Relaxed structures: NbCr4C5

In NbCr4C5, every Nb atom was replaced by Ti or Ta. Each began in the structure of NbCr4C5, and the atoms and the lattice relaxed within its symmetry.

TaCr4C5 (R-3m), relaxed in PBEsol (Quantum ESPRESSO) (doubtful):
{"group": "R-3m", "cell": {"a": 2.941, "c": 35.048}, "sites": [["C", "3a", 0, 0, 0], ["C", "6c", 0, 0, 0.2051], ["C", "6c", 0, 0, 0.397], ["Cr", "6c", 0, 0, 0.0974], ["Cr", "6c", 0, 0, 0.3031], ["Ta", "3b", 0, 0, 0.5]]}
